Relaxed structures: Cd3ZnSeTe3

Hydrostatic pressure was applied to Cd3ZnSeTe3. The atoms and the lattice relaxed at each pressure.

Cd3ZnSeTe3 (R3m), relaxed in LDA (SIESTA):
{"group": "R3m", "cell": {"a": 4.408, "c": 43.255}, "sites": [["Cd", "3a", 0, 0, 0.4988], ["Cd", "3a", 0, 0, 0.754], ["Cd", "3a", 0, 0, 0.9995], ["Se", "3a", 0, 0, 0.8144], ["Te", "3a", 0, 0, 0.0634], ["Te", "3a", 0, 0, 0.3087], ["Te", "3a", 0, 0, 0.5633], ["Zn", "3a", 0, 0, 0.248]]}

Cd3ZnSeTe3 (R3m), at 0.5 GPa, relaxed in r2SCAN (VASP):
{"group": "R3m", "cell": {"a": 4.463, "c": 43.936}, "sites": [["Cd", "3a", 0, 0, 0.4991], ["Cd", "3a", 0, 0, 0.7541], ["Cd", "3a", 0, 0, 0.9992], ["Se", "3a", 0, 0, 0.8143], ["Te", "3a", 0, 0, 0.0632], ["Te", "3a", 0, 0, 0.3083], ["Te", "3a", 0, 0, 0.5635], ["Zn", "3a", 0, 0, 0.2483]]}

Cd3ZnSeTe3 (R3m), at 0.5 GPa, relaxed in PBEsol (VASP):
{"group": "R3m", "cell": {"a": 4.426, "c": 43.526}, "sites": [["Cd", "3a", 0, 0, 0.4991], ["Cd", "3a", 0, 0, 0.7541], ["Cd", "3a", 0, 0, 0.9993], ["Se", "3a", 0, 0, 0.8143], ["Te", "3a", 0, 0, 0.0632], ["Te", "3a", 0, 0, 0.3084], ["Te", "3a", 0, 0, 0.5636], ["Zn", "3a", 0, 0, 0.2482]]}

Cd3ZnSeTe3 (R3m), at 0.5 GPa, relaxed in LDA (SIESTA):
{"group": "R3m", "cell": {"a": 4.393, "c": 43.131}, "sites": [["Cd", "3a", 0, 0, 0.4988], ["Cd", "3a", 0, 0, 0.7541], ["Cd", "3a", 0, 0, 0.9995], ["Se", "3a", 0, 0, 0.8144], ["Te", "3a", 0, 0, 0.0634], ["Te", "3a", 0, 0, 0.3086], ["Te", "3a", 0, 0, 0.5633], ["Zn", "3a", 0, 0, 0.248]]}

Cd3ZnSeTe3 (R3m), at 1 GPa, relaxed in r2SCAN (VASP):
{"group": "R3m", "cell": {"a": 4.447, "c": 43.796}, "sites": [["Cd", "3a", 0, 0, 0.4991], ["Cd", "3a", 0, 0, 0.7542], ["Cd", "3a", 0, 0, 0.9992], ["Se", "3a", 0, 0, 0.8143], ["Te", "3a", 0, 0, 0.0632], ["Te", "3a", 0, 0, 0.3083], ["Te", "3a", 0, 0, 0.5635], ["Zn", "3a", 0, 0, 0.2482]]}

Cd3ZnSeTe3 (R3m), at 1 GPa, relaxed in PBEsol (VASP):
{"group": "R3m", "cell": {"a": 4.411, "c": 43.39}, "sites": [["Cd", "3a", 0, 0, 0.0007], ["Cd", "3a", 0, 0, 0.2459], ["Cd", "3a", 0, 0, 0.5009], ["Se", "3a", 0, 0, 0.1856], ["Te", "3a", 0, 0, 0.4364], ["Te", "3a", 0, 0, 0.6917], ["Te", "3a", 0, 0, 0.9368], ["Zn", "3a", 0, 0, 0.7519]]}

Cd3ZnSeTe3 (R3m), at 1 GPa, relaxed in LDA (SIESTA):
{"group": "R3m", "cell": {"a": 4.38, "c": 43.003}, "sites": [["Cd", "3a", 0, 0, 0.4988], ["Cd", "3a", 0, 0, 0.7541], ["Cd", "3a", 0, 0, 0.9995], ["Se", "3a", 0, 0, 0.8145], ["Te", "3a", 0, 0, 0.0633], ["Te", "3a", 0, 0, 0.3086], ["Te", "3a", 0, 0, 0.5633], ["Zn", "3a", 0, 0, 0.2479]]}

Cd3ZnSeTe3 (R3m), at 1.5 GPa, relaxed in r2SCAN (VASP):
{"group": "R3m", "cell": {"a": 4.432, "c": 43.662}, "sites": [["Cd", "3a", 0, 0, 0.4991], ["Cd", "3a", 0, 0, 0.7542], ["Cd", "3a", 0, 0, 0.9993], ["Se", "3a", 0, 0, 0.8144], ["Te", "3a", 0, 0, 0.0631], ["Te", "3a", 0, 0, 0.3082], ["Te", "3a", 0, 0, 0.5635], ["Zn", "3a", 0, 0, 0.2482]]}

Cd3ZnSeTe3 (R3m), at 1.5 GPa, relaxed in PBEsol (VASP):
{"group": "R3m", "cell": {"a": 4.396, "c": 43.261}, "sites": [["Cd", "3a", 0, 0, 0.4991], ["Cd", "3a", 0, 0, 0.7542], ["Cd", "3a", 0, 0, 0.9993], ["Se", "3a", 0, 0, 0.8144], ["Te", "3a", 0, 0, 0.0631], ["Te", "3a", 0, 0, 0.3083], ["Te", "3a", 0, 0, 0.5636], ["Zn", "3a", 0, 0, 0.2481]]}

Cd3ZnSeTe3 (R3m), at 1.5 GPa, relaxed in LDA (SIESTA):
{"group": "R3m", "cell": {"a": 4.367, "c": 42.886}, "sites": [["Cd", "3a", 0, 0, 0.4988], ["Cd", "3a", 0, 0, 0.7542], ["Cd", "3a", 0, 0, 0.9995], ["Se", "3a", 0, 0, 0.8145], ["Te", "3a", 0, 0, 0.0633], ["Te", "3a", 0, 0, 0.3085], ["Te", "3a", 0, 0, 0.5633], ["Zn", "3a", 0, 0, 0.2479]]}
